Relaxed structures: Pt2Si

Biaxial strain was applied to Pt2Si in the (0001) plane. Positive strain is tensile. The atoms and the rest of the lattice relaxed, so that the only stress is the imposed one.

Pt2Si (P-62m), relaxed in PW91 (SIESTA):
{"group": "P-62m", "cell": {"a": 6.572, "c": 3.604}, "sites": [["Pt", "3f", 0, 0.2758, 0], ["Pt", "3g", 0, 0.6166, 0.5], ["Si", "1b", 0, 0, 0.5], ["Si", "2c", "1/3", "2/3", 0]]}

Pt2Si (P-62m), -2.4% biaxial strain in the (0001) plane, relaxed in PBEsol (VASP):
{"group": "P31m", "cell": {"a": 6.335, "c": 3.681}, "sites": [["Pt", "3c", 0, 0.27, 0.9999], ["Pt", "3c", 0, 0.6124, 0.4999], ["Si", "1a", 0, 0, 0.4999], ["Si", "2b", "1/3", "2/3", 0.0004]]}

Pt2Si (P-62m), -2.4% biaxial strain in the (0001) plane, relaxed in PW91 (SIESTA):
{"group": "P31m", "cell": {"a": 6.415, "c": 3.741}, "sites": [["Pt", "3c", 0, 0.2704, 0.9997], ["Pt", "3c", 0, 0.6119, 0.4997], ["Si", "1a", 0, 0, 0.4998], ["Si", "2b", "1/3", "2/3", 0.001]]}

Pt2Si (P-62m), -1.2% biaxial strain in the (0001) plane, relaxed in PBEsol (VASP):
{"group": "P31m", "cell": {"a": 6.413, "c": 3.615}, "sites": [["Pt", "3c", 0, 0.2727, 0], ["Pt", "3c", 0, 0.6148, 0.5], ["Si", "1a", 0, 0, 0.5], ["Si", "2b", "1/3", "2/3", 0.9999]]}

Pt2Si (P-62m), -1.2% biaxial strain in the (0001) plane, relaxed in PW91 (SIESTA):
{"group": "P31m", "cell": {"a": 6.493, "c": 3.674}, "sites": [["Pt", "3c", 0, 0.2728, 0], ["Pt", "3c", 0, 0.614, 0.5], ["Si", "1a", 0, 0, 0.5], ["Si", "2b", "1/3", "2/3", 0.9999]]}

Pt2Si (P-62m), +1.2% biaxial strain in the (0001) plane, relaxed in PBEsol (VASP):
{"group": "P31m", "cell": {"a": 6.569, "c": 3.476}, "sites": [["Pt", "3c", 0, 0.2802, 0.0001], ["Pt", "3c", 0, 0.621, 0.5001], ["Si", "1a", 0, 0, 0.5001], ["Si", "2b", "1/3", "2/3", 0.9997]]}

Pt2Si (P-62m), +1.2% biaxial strain in the (0001) plane, relaxed in PW91 (SIESTA):
{"group": "P31m", "cell": {"a": 6.651, "c": 3.536}, "sites": [["Pt", "3c", 0, 0.2788, 0.0002], ["Pt", "3c", 0, 0.619, 0.5002], ["Si", "1a", 0, 0, 0.5001], ["Si", "2b", "1/3", "2/3", 0.9995]]}

Pt2Si (P-62m), +2.4% biaxial strain in the (0001) plane, relaxed in PBEsol (VASP):
{"group": "P-62m", "cell": {"a": 6.647, "c": 3.412}, "sites": [["Pt", "3f", 0, 0.6242, 0], ["Pt", "3g", 0, 0.2845, 0.5], ["Si", "1a", 0, 0, 0], ["Si", "2d", "1/3", "2/3", 0.5]]}

Pt2Si (P-62m), +2.4% biaxial strain in the (0001) plane, relaxed in PBE (ABINIT):
{"group": "P-62m", "cell": {"a": 6.688, "c": 3.488}, "sites": [["Pt", "3f", 0, 0.2854, 0], ["Pt", "3g", 0, 0.6253, 0.5], ["Si", "1b", 0, 0, 0.5], ["Si", "2c", "1/3", "2/3", 0]]}

Pt2Si (P-62m), +2.4% biaxial strain in the (0001) plane, relaxed in PW91 (SIESTA):
{"group": "P-62m", "cell": {"a": 6.73, "c": 3.471}, "sites": [["Pt", "3f", 0, 0.2822, 0], ["Pt", "3g", 0, 0.6217, 0.5], ["Si", "1b", 0, 0, 0.5], ["Si", "2c", "1/3", "2/3", 0]]}

Pt2Si (P-62m), +2.4% biaxial strain in the (0001) plane, other dimensions held, relaxed in PBEsol (VASP):
{"group": "P31m", "cell": {"a": 6.647, "c": 3.544}, "sites": [["Pt", "3c", 0, 0.2881, 0.0185], ["Pt", "3c", 0, 0.6287, 0.5182], ["Si", "1a", 0, 0, 0.5124], ["Si", "2b", "1/3", "2/3", 0.9387]]}

Pt2Si (P-62m), +2.4% biaxial strain in the (0001) plane, other dimensions held, relaxed in PW91 (SIESTA):
{"group": "P31m", "cell": {"a": 6.73, "c": 3.603}, "sites": [["Pt", "3c", 0, 0.2873, 0.0227], ["Pt", "3c", 0, 0.6271, 0.5205], ["Si", "1a", 0, 0, 0.5168], ["Si", "2b", "1/3", "2/3", 0.9268]]}
